Orthorhombic AlGeNO2 from first principles

AlGeNO2 was modelled from ScTiNO2 (Imma; itself made from LaTiNO2 by substitution) by replacing Ti by Ge, then replacing Sc by Al.

We optimised the atoms and lattice with plane-wave r2SCAN in VASP, keeping the symmetry. We then ran the hybrid HSE06 (VASP) and the hybrid M05 (VASP) on the result. For comparison we relaxed it with the machine-learned potential SevenNet-l3i5+D3(BJ).

Computing times, on virtual CPUs of a shared Intel Xeon server
Method | k-points | One run
r2SCAN (VASP) | 7×7×7 | not given
r2SCAN (GPAW) | 7×7×7 | 6.9 min on 2 CPUs
r2SCAN+rVV10 (VASP) | 7×7×7 | not given
TM (VASP) | 7×7×7 | not given
M05 (VASP) | 4×4×4 | not given
HSE06 (VASP) | 3×3×3 | not given
SevenNet-l3i5+D3(BJ) | n/a | under 1 s on 1 CPU
One run is the wall time to compute the 10-atom cell from scratch, at fixed geometry with those k-points, plus any analysis of its bands, orbitals and charges, which differs between methods. Semilocal runs correct the energies, forces and stresses of HSE06 (VASP) for a coarse k-mesh, and a single run's time leaves them out.

A machine-learned potential finds that this structure, once disturbed, distorts and gains at least 364 meV per atom. M05 is a global hybrid meta-GGA of the Minnesota family, with many parameters that were fitted to molecules. M05 typically makes a semiconductor's gap 0.8 eV too wide. The HSE06 k-mesh is coarse, which can put its gap about 0.1 eV off.

data_AlGeNO2
_symmetry_space_group_name_H-M 'Imma'
_symmetry_Int_Tables_number 74
_cell_length_a 5.271
_cell_length_b 7.278
_cell_length_c 4.846
_cell_angle_alpha 90
_cell_angle_beta 90
_cell_angle_gamma 90
loop_
_atom_site_label
_atom_site_fract_x
_atom_site_fract_y
_atom_site_fract_z
N1 0 0.25 0.3334
O1 0.25 0.0891 0.75
Al1 0 0.75 0.0479
Ge1 0 0 0.5

Al has 1 N at 1.85 and 4 O at 2.02 Å; Ge has 2 N at 1.99 and 4 O at 1.90 Å.

At 0 K, SevenNet-l3i5+D3(BJ) finds it unstable, with imaginary vibration at the zone centre (down to 91i cm⁻¹).

Band gap (eV): r2SCAN gives 0.04, HSE06 gives 0.88, M05 gives 1.91
Formation energy (eV/atom): r2SCAN gives −1.393, SevenNet-l3i5+D3(BJ) gives −1.330
Volume per atom (Å³): r2SCAN gives 9.29, SevenNet-l3i5+D3(BJ) gives 9.40
Harmonic-mean electron mass (m_e): HSE06 gives 0.234
Harmonic-mean hole mass (m_e): HSE06 gives 0.57

The r2SCAN gap is so narrow that the bands may be crossed or inverted.